Relaxed structures: Au4In4TeSe7

In Au4In4TeSe7, every In atom was replaced by Al, Sc or Ga. Each began in the structure of Au4In4TeSe7, and the atoms and the lattice relaxed within its symmetry.

Au4In4TeSe7 (Pm), relaxed in PBEsol (VASP):
{"group": "Pm", "cell": {"a": 7.793, "b": 8.248, "c": 7.914, "beta": 116.66}, "sites": [["Au", "1a", 0.1075, 0, 0.8908], ["Au", "1a", 0.894, 0, 0.1058], ["Au", "1b", 0.3978, 0.5, 0.6153], ["Au", "1b", 0.6056, 0.5, 0.3997], ["In", "2c", 0.0037, 0.2481, 0.4955], ["In", "2c", 0.4973, 0.2469, 0.9991], ["Se", "1a", 0.4191, 0, 0.166], ["Se", "1a", 0.8381, 0, 0.5781], ["Se", "1b", 0.9267, 0.5, 0.658], ["Se", "2c", 0.3797, 0.2073, 0.6307], ["Se", "2c", 0.8732, 0.2915, 0.1263], ["Te", "1b", 0.3033, 0.5, 0.083]]}

Au4Sc4TeSe7 (Pm), held on the lattice of Au4In4TeSe7, relaxed in PBEsol (VASP):
{"group": "Pm", "cell": {"a": 7.794, "b": 8.248, "c": 7.913, "beta": 116.66}, "sites": [["Au", "1a", 0.1505, 0, 0.8436], ["Au", "1a", 0.8455, 0, 0.1651], ["Au", "1b", 0.276, 0.5, 0.7414], ["Au", "1b", 0.7172, 0.5, 0.2716], ["Sc", "2c", 0.0055, 0.2447, 0.5006], ["Sc", "2c", 0.5024, 0.2385, 0.9923], ["Se", "1a", 0.4199, 0, 0.1582], ["Se", "1a", 0.8353, 0, 0.5718], ["Se", "1b", 0.899, 0.5, 0.629], ["Se", "2c", 0.371, 0.2342, 0.6317], ["Se", "2c", 0.8804, 0.2882, 0.1294], ["Te", "1b", 0.3381, 0.5, 0.1114]]}
